Y2CrMnO6 (P21/c)

The starting structure is Materials Project mp-1189214.

VASP relaxed the atoms and the lattice in PBE+U, with PBE PAW potentials (O, Cr_pv, Mn_pv, Y_sv), a 520 eV cutoff, Gaussian smearing of 0.05 eV, U = 3.7 eV on Cr d, U = 3.9 eV on Mn d and 3×4×4 k-points along the computed cell's own vectors. r2SCAN was run once at that geometry, with no U, from the same starting spins. Its potential for Cr has the 3p shell in the core. The spins are collinear and spin–orbit coupling is left out, so no moment has an orbital part. An atom's moment is the part within a sphere round it, so the atoms' moments needn't add up to the cell's. In a test, such moments on V to Ni lay typically 0.2 to 0.4 μB from measured ordered moments. In a test, a search of spin orders like the one below ended with antiparallel spins for three in four known antiferromagnets, and with parallel ones for seven in eight ferromagnets.

Computing times, on virtual CPUs of a shared Intel Xeon server
Method | k-points | Work | Runs | Total CPU time
PBE+U (VASP) | 3×4×4 | 1 cell of 20 atoms, relaxed | 4 | 1.8 h
r2SCAN (VASP) | 3×4×4 | 1 cell of 20 atoms, fixed geometry | 1 | 72 min
A total includes any relaxation, mostly from another method's geometry, and further runs for band edges, spin states, other properties or references, whose cells and meshes can differ.

The PBE+U formation energy is against the pure elements, each relaxed by the same method but with no U on Cr or Mn. It includes the fitted corrections of Wang et al. (2021) that the Materials Project uses: −0.687 eV for each O, −1.999 eV for each Cr and −1.668 eV for each Mn. In a test on known compounds, such values lay typically 0.05 eV per atom from measured enthalpies, and over 0.18 in one case of ten. It doesn't show whether the crystal is stable against other compounds.

Property | Method and value
Net spin moment of the 20-atom cell | PBE+U gives 14.00 μB, r2SCAN gives 14.00 μB
Formation energy | PBE+U gives −3.126 eV/atom
Volume | PBE+U gives 11.52 Å³ per atom

In PBE+U the state given has parallel spins, and a gap at the computed k-points. Its spins started with sizes of 4 μB on Cr and 5 μB on Mn. The crystal was first relaxed from a start with parallel spins, and two other patterns of signs were then tried at that geometry. The first state is the one given. The nearest other had antiparallel spins that don't cancel, with a net moment of 2.00 μB for this cell, and lay 5 meV per atom of Cr or Mn above it. So small a difference leaves the true order open. The relaxation kept the symmetry of the atoms and their starting spins. Any distortions of under 0.02 Å were then averaged out.

The crystal is monoclinic (P21/c). Its 20-atom cell in POSCAR format:
Y2CrMnO6
1.0
7.6076 0 0
0 5.3129 0
-0.0435 0 5.7019
O Cr Mn Y
12 2 2 4
Direct
0.9406 0.8083 0.6963
0.0594 0.1917 0.3037
0.0594 0.3083 0.8037
0.9406 0.6917 0.1963
0.4431 0.2024 0.3215
0.5569 0.7976 0.6785
0.5569 0.7024 0.1785
0.4431 0.2976 0.8215
0.7505 0.3834 0.5421
0.2495 0.6166 0.4579
0.2495 0.8834 0.9579
0.7505 0.1166 0.0421
0 0 0
0 0.5 0.5
0.5 0.5 0.5
0.5 0 0
0.7495 0.5194 0.9263
0.2505 0.4806 0.0737
0.2505 0.0194 0.5737
0.7495 0.9806 0.4263

Spin moments in μB, in the same order of atoms:
PBE+U: −0.01 −0.01 −0.01 −0.01 0.01 0.01 0.01 0.01 −0.02 −0.02 −0.02 −0.02 2.92 2.92 3.87 3.87 0.02 0.02 0.02 0.02
r2SCAN: 0.01 0.01 0.01 0.01 0.04 0.04 0.04 0.04 0.01 0.01 0.01 0.01 2.86 2.86 3.75 3.75 0.02 0.02 0.02 0.02